Computed properties of TiIrCoPt (F-43m)

This crystal was built from TiIrCoAl (F-43m) by replacing Al by Pt.

Structure relaxed by r2SCAN in the program VASP. Also run on that structure: PBEsol+SOC (VASP). Relaxed separately: PBEsol (VASP) and the machine-learned potential MACE-MPA-0.

Computing times, on virtual CPUs of a shared AMD EPYC server
Method | k-points | One run
r2SCAN (VASP) | 11×11×11 | not given
PBEsol (VASP) | 11×11×11 | not given
PBEsol+SOC (VASP) | 11×11×11 | not given
r2SCAN+rVV10 (VASP) | 11×11×11 | not given
HSE06 (VASP) | 10×10×10 | not given
RPA@PBEsol (VASP) | n/a | not given
MACE-MPA-0 | n/a | under 1 s on 1 CPU
PBEsol+DMFT (w2dynamics) | 18×18×18 | 12 min on 8 CPUs
One run is the wall time to compute the 4-atom cell from scratch, at fixed geometry with those k-points, plus any analysis of its bands, orbitals and charges, which differs between methods. HSE06 (VASP) takes its exact exchange from every second k-point along each axis. The RPA's time for a cell covers about twenty starts of its program, on the primitive cell and several k-meshes, which count as one run. DMFT's k-points and times are for primitive cells, which can have fewer atoms, and one run covers its bands and all the iterations of its loop.

A machine-learned potential finds that this structure, once disturbed, distorts and gains at least 266 meV per atom. r2SCAN tends to overstate a metal's moments. The Fermi velocity is from interpolated bands, which at times puts it 10 to 20% too low. The density of states is a broadened average over interpolated bands, and can be 20% or more from the value at the Fermi level itself. Bulk TiIrCoPt was computed with parallel spins. At its relaxed geometry under PBEsol, the lower of two antiparallel starts ends about 30 meV per magnetic atom higher, and no other order was tried. That test may not hold for r2SCAN, which finds much larger moments.

The crystal is cubic (F-43m). Its primitive cell in extended XYZ format, in Å:
4
Lattice="0 3.0671 3.0671 3.0671 0 3.0671 3.0671 3.0671 0" pbc="T T T"
Pt 3.067 3.067 3.067
Ti 0 0 0
Co 4.601 4.601 4.601
Ir 1.534 1.534 1.534

At 0 K, r2SCAN finds it unstable against strain. The RPA's numerical error is about 5 meV per atom in a crystal with a clear gap and 15 in one without (40 in a magnetic metal), or at times three times that, so it doesn't resolve smaller differences. Its formation energies count from magnetic elements whose own energies can be 0.1 to 0.2 eV per atom off. In RPA@PBEsol (VASP), at the r2SCAN geometry and so with some strain energy, this crystal's formation energy from the elements is −0.253 eV/atom.

Property | r2SCAN | PBEsol | PBEsol+SOC | MACE-MPA-0
Formation energy (eV/atom) | −0.331 | −0.249 | n/a | −0.308
Spin moment per atom (μB) | 0.45 | 0.35 | 0.33 | n/a
Volume per atom (Å³) | 14.43 | 13.91 | n/a | 14.28
Density of states at E_F (states/eV per atom) | 0.88 | 1.48 | 1.44 | n/a
Highest phonon at Γ (cm⁻¹) | n/a | 185 | n/a | 158
Mean Fermi velocity (10⁵ m/s) | 2.8 | 1.9 | n/a | n/a

It has no band gap in r2SCAN, and the states at the Fermi level are mainly Pt d, Ir d and Co d. Dynamical mean-field theory (PBEsol+DMFT in w2dynamics; U = 7.3 eV and J = 0.88 eV on Co d; U = 3.7 eV and J = 0.57 eV on Ti d) describes the paramagnet at 600 K. Such results depend on U and J. The paramagnet is a metal whose quasiparticles are damped, so its mass enhancement is rough. It has a mass enhancement of 1.9 and unscreened d moments of up to 1.0 μB.